Monoclinic Mg3Au2In2Ge2 from first principles

This crystal was derived from Mg3Au2Ga4 (C2/m) by replacing Ga by Ge, then replacing 50% of the Ge by In in an ordered pattern.

The geometry is from PBEsol (our DFT code, 420 eV cutoff) under symmetry constraints. Values from the hybrid HSE06 (our DFT code) and the machine-learned potential MACE-MPA-0 follow a separate relaxation.

Computing times, on virtual CPUs of a shared AMD EPYC server
Method | k-points | One run
PBEsol (our DFT code) | 8×8×4 | 85 s on 1 CPU
r2SCAN (VASP) | 8×8×4 | not given
MS1 (VASP) | 8×8×4 | not given
HSE06 (our DFT code) | 8×8×4 | 76 s on 8 CPUs
MACE-MPA-0 | n/a | under 1 s on 1 CPU
One run is the wall time to compute the 9-atom cell from scratch, at fixed geometry with those k-points, plus any analysis of its bands, orbitals and charges, which differs between methods.

HSE06 tends to make a metal's bands too wide and its moments too large, so a GGA is often nearer to measurement. The density of states is a broadened average over interpolated bands, and can be 20% or more from the value at the Fermi level itself.

data_Mg3Au2In2Ge2
_symmetry_space_group_name_H-M 'Cm'
_symmetry_Int_Tables_number 8
_cell_length_a 11.653
_cell_length_b 4.123
_cell_length_c 8.739
_cell_angle_alpha 90
_cell_angle_beta 117.06
_cell_angle_gamma 90
loop_
_atom_site_label
_atom_site_fract_x
_atom_site_fract_y
_atom_site_fract_z
Mg1 0.0104 0 0.994
Mg2 0.2909 0 0.3774
Mg3 0.7094 0 0.6107
In1 0.9958 0 0.3518
Ge1 0.9973 0 0.6621
In2 0.2556 0 0.9145
Ge2 0.7477 0 0.1083
Au1 0.3925 0 0.731
Au2 0.6002 0 0.2501

Formation energy (eV/atom): PBEsol gives −0.232, HSE06 gives −0.214, MACE-MPA-0 gives −0.216
Volume per atom (Å³): PBEsol gives 20.77, HSE06 gives 21.20, MACE-MPA-0 gives 21.41
Bulk modulus (GPa): MACE-MPA-0 gives 50
Density of states within 0.4 eV of E_F (states/eV per atom): PBEsol gives 0.32, HSE06 gives 0.26

It has no band gap in PBEsol. It has none in HSE06 either.

At 0 K, MACE-MPA-0 finds no imaginary vibration in a supercell of 36 atoms.